Hexagonal Sr3Co11B4 from first principles

The starting structure is that of Pr3Co11B4 (P6/mmm), with Pr replaced by Sr.

Method
VASP relaxed the atoms and the lattice in PBE, with PBE PAW potentials (B, Co, Sr_sv), a 520 eV cutoff, Gaussian smearing of 0.1 eV and 6×6×3 k-points along the computed cell's own vectors. The spins are collinear and spin–orbit coupling is left out, so no moment has an orbital part. An atom's moment is the part within a sphere round it, so the atoms' moments needn't add up to the cell's. In a test, such moments on V to Ni lay typically 0.2 to 0.4 μB from measured ordered moments.

Computing times, on virtual CPUs of a shared Intel Xeon server
Method | k-points | Work | Runs | Total CPU time
PBE (VASP) | 6×6×3 | 1 cell of 18 atoms, relaxed | 5 | 3 h
A total includes any relaxation, mostly from another method's geometry, and further runs for band edges, spin states, other properties or references, whose cells and meshes can differ.

The PBE formation energy is against the pure elements, each relaxed by the same method, and has no fitted corrections. In a test on known compounds, such values lay typically 0.05 eV per atom from measured enthalpies, and over 0.18 in one case of ten. It doesn't show whether the crystal is stable against other compounds.

Structure
The crystal is hexagonal (P6/mmm). Its 18-atom cell in POSCAR format:
Sr3Co11B4
1.0
5.265 0 0
-2.6325 4.5596 0
0 0 9.4698
B Co Sr
4 11 3
Direct
0.6667 0.3333 0.6489
0.3333 0.6667 0.6489
0.3333 0.6667 0.3511
0.6667 0.3333 0.3511
0.5 0 0.5
0.5 0.5 0.5
0 0.5 0.2066
0.5 0 0.2066
0.5 0.5 0.2066
0 0.5 0.7934
0.5 0 0.7934
0.5 0.5 0.7934
0.6667 0.3333 0
0.3333 0.6667 0
0 0.5 0.5
0 0 0.6588
0 0 0.3412
0 0 0

Spin moments in μB, in the same order of atoms:
PBE: −0.04 −0.04 −0.04 −0.04 0.14 0.14 0.95 0.95 0.95 0.95 0.95 0.95 1.83 1.83 0.14 −0.04 −0.04 −0.07

Results
Net spin moment of the 18-atom cell: PBE gives 9.06 μB
Formation energy: PBE gives −0.032 eV/atom
Volume: PBE gives 12.63 Å³ per atom

In PBE the state given has parallel spins, and no gap or one of under 0.1 eV. Its spins started with sizes of 2.5 μB on Co. The crystal was first relaxed from a start with parallel spins, and two other patterns of signs were then tried at that geometry. Both ended with much the same moments as the first. An order that wasn't tried may lie lower. The relaxation kept the symmetry of the atoms and their starting spins. Any distortions of under 0.02 Å were then averaged out.